Relaxed structures: Mg2AgGeTe4

In Mg2AgGeTe4, one Ge atom in 5 was replaced by Si, Ga or Sb. All runs used one cell of 40 atoms, in which the atoms and the lattice relaxed.

Mg2AgGeTe4 (I-42m), relaxed in HSE06:
{"group": "I-42m", "cell": {"a": 6.511, "c": 12.591}, "sites": [["Ag", "2a", 0, 0, 0], ["Ge", "2b", 0, 0, 0.5], ["Mg", "4d", 0, 0.5, 0.25], ["Te", "8i", 0.2467, 0.2467, 0.6237]]}

Si substituting for Ge in Mg2AgGeTe4 (I-42m), 1 in 5, relaxed in r2SCAN:
{"group": "I-4", "cell": {"a": 14.544, "c": 12.569}, "sites": [["Ag", "2a", 0, 0, 0], ["Ag", "8g", 0.1079, 0.3001, 0.4988], ["Ge", "8g", 0.0965, 0.3008, 0.0005], ["Mg", "2c", 0, 0.5, 0.25], ["Mg", "2d", 0, 0.5, 0.75], ["Mg", "8g", 0.095, 0.7987, 0.2552], ["Mg", "8g", 0.1031, 0.8035, 0.7457], ["Si", "2b", 0, 0, 0.5], ["Te", "8g", 0.0457, 0.6493, 0.3794], ["Te", "8g", 0.0467, 0.139, 0.6122], ["Te", "8g", 0.0492, 0.149, 0.1249], ["Te", "8g", 0.0514, 0.6534, 0.8695], ["Te", "8g", 0.2429, 0.2473, 0.8722]]}

Si substituting for Ge in Mg2AgGeTe4 (I-42m), 1 in 5, relaxed in PBEsol:
{"group": "I-4", "cell": {"a": 14.384, "c": 12.549}, "sites": [["Ag", "2a", 0, 0, 0], ["Ag", "8g", 0.1078, 0.2976, 0.5002], ["Ge", "8g", 0.0955, 0.3017, 0.0003], ["Mg", "2c", 0, 0.5, 0.25], ["Mg", "2d", 0, 0.5, 0.75], ["Mg", "8g", 0.0951, 0.798, 0.2552], ["Mg", "8g", 0.1034, 0.804, 0.7458], ["Si", "2b", 0, 0, 0.5], ["Te", "8g", 0.0437, 0.6495, 0.3815], ["Te", "8g", 0.0474, 0.1405, 0.6123], ["Te", "8g", 0.0486, 0.1485, 0.123], ["Te", "8g", 0.0541, 0.6527, 0.8708], ["Te", "8g", 0.2435, 0.2472, 0.8744]]}

Si substituting for Ge in Mg2AgGeTe4 (I-42m), 1 in 5, relaxed in HSE06:
{"group": "I-4", "cell": {"a": 14.539, "c": 12.601}, "sites": [["Ag", "2a", 0, 0, 0], ["Ag", "8g", 0.108, 0.3005, 0.4989], ["Ge", "8g", 0.0968, 0.3008, 0.0003], ["Mg", "2c", 0, 0.5, 0.25], ["Mg", "2d", 0, 0.5, 0.75], ["Mg", "8g", 0.0945, 0.7985, 0.2554], ["Mg", "8g", 0.1033, 0.8038, 0.7458], ["Si", "2b", 0, 0, 0.5], ["Te", "8g", 0.046, 0.649, 0.3795], ["Te", "8g", 0.0464, 0.138, 0.6121], ["Te", "8g", 0.0493, 0.1495, 0.1247], ["Te", "8g", 0.0504, 0.6539, 0.8693], ["Te", "8g", 0.2425, 0.2473, 0.8718]]}

Ga substituting for Ge in Mg2AgGeTe4 (I-42m), 1 in 5, relaxed in r2SCAN:
{"group": "I-4", "cell": {"a": 14.523, "c": 12.56}, "sites": [["Ag", "2a", 0, 0, 0], ["Ag", "8g", 0.1032, 0.2975, 0.5029], ["Ga", "2b", 0, 0, 0.5], ["Ge", "8g", 0.0996, 0.3016, 0.0005], ["Mg", "2c", 0, 0.5, 0.25], ["Mg", "2d", 0, 0.5, 0.75], ["Mg", "8g", 0.0981, 0.8004, 0.252], ["Mg", "8g", 0.0999, 0.8021, 0.7479], ["Te", "8g", 0.0476, 0.6502, 0.3777], ["Te", "8g", 0.0478, 0.1419, 0.6201], ["Te", "8g", 0.0484, 0.6522, 0.8741], ["Te", "8g", 0.0505, 0.1517, 0.1224], ["Te", "8g", 0.2464, 0.2497, 0.8753]]}

Ga substituting for Ge in Mg2AgGeTe4 (I-42m), 1 in 5, relaxed in PBEsol:
{"group": "I-4", "cell": {"a": 14.372, "c": 12.538}, "sites": [["Ag", "2a", 0, 0, 0], ["Ag", "8g", 0.1034, 0.2972, 0.5038], ["Ga", "2b", 0, 0, 0.5], ["Ge", "8g", 0.0994, 0.3019, 0.0005], ["Mg", "2c", 0, 0.5, 0.25], ["Mg", "2d", 0, 0.5, 0.75], ["Mg", "8g", 0.0981, 0.7998, 0.252], ["Mg", "8g", 0.1001, 0.8024, 0.7479], ["Te", "8g", 0.0457, 0.6505, 0.3796], ["Te", "8g", 0.0485, 0.1432, 0.6194], ["Te", "8g", 0.0498, 0.1506, 0.1209], ["Te", "8g", 0.05, 0.6518, 0.8752], ["Te", "8g", 0.2478, 0.2492, 0.877]]}

Ga substituting for Ge in Mg2AgGeTe4 (I-42m), 1 in 5, relaxed in HSE06:
{"group": "I-4", "cell": {"a": 14.52, "c": 12.581}, "sites": [["Ag", "2a", 0, 0, 0], ["Ag", "8g", 0.1033, 0.2978, 0.5031], ["Ga", "2b", 0, 0, 0.5], ["Ge", "8g", 0.0999, 0.3015, 0.0007], ["Mg", "2c", 0, 0.5, 0.25], ["Mg", "2d", 0, 0.5, 0.75], ["Mg", "8g", 0.098, 0.8004, 0.252], ["Mg", "8g", 0.0997, 0.8023, 0.7479], ["Te", "8g", 0.0472, 0.6526, 0.8742], ["Te", "8g", 0.0478, 0.1416, 0.6201], ["Te", "8g", 0.0481, 0.65, 0.3778], ["Te", "8g", 0.0506, 0.1522, 0.1224], ["Te", "8g", 0.2458, 0.2499, 0.8752]]}

Sb substituting for Ge in Mg2AgGeTe4 (I-42m), 1 in 5, relaxed in r2SCAN:
{"group": "I-4", "cell": {"a": 14.604, "c": 12.67}, "sites": [["Ag", "2a", 0, 0, 0], ["Ag", "8g", 0.0991, 0.3028, 0.4997], ["Ge", "8g", 0.1025, 0.301, 0.0014], ["Mg", "2c", 0, 0.5, 0.25], ["Mg", "2d", 0, 0.5, 0.75], ["Mg", "8g", 0.1005, 0.7983, 0.755], ["Mg", "8g", 0.101, 0.7973, 0.2442], ["Sb", "2b", 0, 0, 0.5], ["Te", "8g", 0.0453, 0.6494, 0.8787], ["Te", "8g", 0.0504, 0.6506, 0.3742], ["Te", "8g", 0.0507, 0.1516, 0.1218], ["Te", "8g", 0.0533, 0.158, 0.6347], ["Te", "8g", 0.247, 0.7515, 0.622]]}

Sb substituting for Ge in Mg2AgGeTe4 (I-42m), 1 in 5, relaxed in PBEsol:
{"group": "I-4", "cell": {"a": 14.466, "c": 12.612}, "sites": [["Ag", "2a", 0, 0, 0], ["Ag", "8g", 0.0995, 0.3038, 0.4999], ["Ge", "8g", 0.1026, 0.3005, 0.0014], ["Mg", "2c", 0, 0.5, 0.25], ["Mg", "2d", 0, 0.5, 0.75], ["Mg", "8g", 0.1007, 0.7985, 0.7544], ["Mg", "8g", 0.1008, 0.7973, 0.2449], ["Sb", "2b", 0, 0, 0.5], ["Te", "8g", 0.0462, 0.6494, 0.8796], ["Te", "8g", 0.0492, 0.6508, 0.376], ["Te", "8g", 0.0501, 0.1499, 0.1208], ["Te", "8g", 0.0539, 0.1597, 0.6325], ["Te", "8g", 0.2472, 0.2479, 0.3792]]}

Sb substituting for Ge in Mg2AgGeTe4 (I-42m), 1 in 5, relaxed in HSE06:
{"group": "I-4", "cell": {"a": 14.593, "c": 12.702}, "sites": [["Ag", "2a", 0, 0, 0], ["Ag", "8g", 0.0995, 0.3025, 0.5004], ["Ge", "8g", 0.1027, 0.3013, 0.0016], ["Mg", "2c", 0, 0.5, 0.25], ["Mg", "2d", 0, 0.5, 0.75], ["Mg", "8g", 0.1004, 0.7984, 0.7551], ["Mg", "8g", 0.1008, 0.7973, 0.2441], ["Sb", "2b", 0, 0, 0.5], ["Te", "8g", 0.0444, 0.6497, 0.8788], ["Te", "8g", 0.0505, 0.6505, 0.3743], ["Te", "8g", 0.051, 0.1523, 0.1215], ["Te", "8g", 0.053, 0.1568, 0.6349], ["Te", "8g", 0.2467, 0.7506, 0.622]]}
